Relaxed structures: ZrW5N6

A uniaxial stress strained ZrW5N6 along [1-100]. Positive strain is tensile. Indices refer to the conventional cell of the ordered crystal (P-31m). On the hexagonal axes of the simpler crystal in which W and Zr aren't told apart, [1-100] is of the type <11-20>. The atoms and the rest of the lattice relaxed, so that the only stress is the imposed one.

ZrW5N6 (P-31m), -1% uniaxial strain along [1-100], relaxed in PBE:
{"group": "C2/m", "cell": {"a": 5.021, "b": 8.572, "c": 5.831, "beta": 90.04}, "sites": [["N", "4i", 0.1628, 0.5, 0.244], ["N", "8j", 0.1718, 0.1697, 0.2444], ["W", "2a", 0, 0, 0], ["W", "4g", 0, 0.3329, 0], ["W", "4h", 0, 0.3343, 0.5], ["Zr", "2c", 0, 0, 0.5]]}

ZrW5N6 (P-31m), -0.5% uniaxial strain along [1-100], relaxed in PBE:
{"group": "C2/m", "cell": {"a": 5.01, "b": 8.616, "c": 5.826, "beta": 90.02}, "sites": [["N", "4i", 0.1617, 0.5, 0.2441], ["N", "8j", 0.1708, 0.1697, 0.2443], ["W", "2a", 0, 0, 0], ["W", "4g", 0, 0.3331, 0], ["W", "4h", 0, 0.3338, 0.5], ["Zr", "2c", 0, 0, 0.5]]}

ZrW5N6 (P-31m), +0.5% uniaxial strain along [1-100], relaxed in PBE:
{"group": "C2/m", "cell": {"a": 4.989, "b": 8.702, "c": 5.817, "beta": 90.02}, "sites": [["N", "4i", 0.1595, 0.5, 0.7553], ["N", "8j", 0.1687, 0.1697, 0.756], ["W", "2a", 0, 0, 0], ["W", "4g", 0, 0.3338, 0], ["W", "4h", 0, 0.3325, 0.5], ["Zr", "2c", 0, 0, 0.5]]}

ZrW5N6 (P-31m), +1% uniaxial strain along [1-100], relaxed in PBE:
{"group": "C2/m", "cell": {"a": 4.979, "b": 8.746, "c": 5.812, "beta": 90.02}, "sites": [["N", "4i", 0.1585, 0.5, 0.7553], ["N", "8j", 0.1677, 0.1698, 0.756], ["W", "2a", 0, 0, 0], ["W", "4g", 0, 0.334, 0], ["W", "4h", 0, 0.3323, 0.5], ["Zr", "2c", 0, 0, 0.5]]}

ZrW5N6 (P-31m), +1% uniaxial strain along [1-100], other dimensions held, relaxed in PBE:
{"group": "C2/m", "cell": {"a": 4.999, "b": 8.746, "c": 5.822, "beta": 90.0}, "sites": [["N", "4i", 0.159, 0.5, 0.2444], ["N", "8j", 0.1683, 0.1698, 0.244], ["W", "2a", 0, 0, 0], ["W", "4g", 0, 0.3338, 0], ["W", "4h", 0, 0.3325, 0.5], ["Zr", "2c", 0, 0, 0.5]]}
